Crystal record: Mn5Ga2C3 (R3m)

The starting structure is that of Ti5Al2C3 (R-3m), with Ti replaced by Mn, and Al replaced by Ga.

Method
VASP relaxed the atoms and the lattice in PBE, with PBE PAW potentials (C, Mn_pv, Ga_d), a 520 eV cutoff, Gaussian smearing of 0.1 eV and 10×10×10 k-points along the computed cell's own vectors. The spins are collinear and spin–orbit coupling is left out, so no moment has an orbital part. An atom's moment is the part within a sphere round it, so the atoms' moments needn't add up to the cell's. In a test, such moments on V to Ni lay typically 0.2 to 0.4 μB from measured ordered moments. In a test, a search of spin orders like the one below ended with antiparallel spins for three in four known antiferromagnets, and with parallel ones for seven in eight ferromagnets.

Computing times, on virtual CPUs of a shared Intel Xeon server
Method | k-points | Work | Runs | Total CPU time
PBE (VASP) | 10×10×10 | 1 cell of 20 atoms, relaxed | 10 | 23 h
A total includes any relaxation, mostly from another method's geometry, and further runs for band edges, spin states, other properties or references, whose cells and meshes can differ.

The relaxed crystal lies within 0.1 Å of the higher symmetry R-3m. In a test of crystals so near a higher symmetry, about one in twenty had stopped over 1 meV per atom short of its minimum. The PBE formation energy is against the pure elements, each relaxed by the same method, and has no fitted corrections. In a test on known compounds, such values lay typically 0.05 eV per atom from measured enthalpies, and over 0.18 in one case of ten. It doesn't show whether the crystal is stable against other compounds.

Structure
The crystal is trigonal (R3m). Its 20-atom cell in extended XYZ format, in Å:
20
Lattice="-1.4473 2.5067 0 1.4473 2.5067 0 -1.4473 0.8356 -29.4167" pbc="T T T"
C -1.447 4.178 -20.839
C 0 3.342 -23.289
C 0 3.342 -29.407
C -1.447 2.507 -6.13
C 0 1.671 -8.58
C 0 1.671 -14.699
Mn -1.447 2.507 -22.076
Mn -1.447 4.178 -24.262
Mn -1.447 4.178 -28.354
Mn 0 3.342 -15.736
Mn 0 3.342 -19.89
Mn 0 3.342 -7.368
Mn -1.447 2.507 -9.553
Mn -1.447 2.507 -13.646
Mn 0 1.671 -1.027
Mn 0 1.671 -5.182
Ga -1.447 2.507 -17.813
Ga -1.447 2.507 -26.314
Ga 0 3.342 -3.105
Ga 0 3.342 -11.605

Spin moments in μB, in the same order of atoms:
PBE: −0.13 −0.13 −0.15 0.13 0.13 0.15 2.09 1.83 2.08 −2.21 1.83 −2.09 −1.83 −2.08 2.21 −1.83 0.01 −0.07 −0.01 0.07

Results
Net spin moment of the 20-atom cell: PBE gives 0.00 μB
Formation energy: PBE gives −0.078 eV/atom
Volume: PBE gives 10.67 Å³ per atom

In PBE the state given has antiparallel spins that cancel, and no gap or one of under 0.1 eV. Its spins started with sizes of 4 μB on Mn. The cell was doubled to hold this order. The crystal was first relaxed from a start with parallel spins, and two other patterns of signs were then tried at that geometry. The lower lay 4 meV per atom of Mn below the first state, so it was relaxed in its turn and is the one given. The first had parallel spins, with a net moment of 18.62 μB for this cell. So small a difference leaves the true order open. The relaxation kept the symmetry of the atoms and their starting spins. Any distortions of under 0.02 Å were then averaged out. The crystal started in the space group R-3m and ended in R3m. That change may belong to this one state at 0 K, and need not be seen in a sample.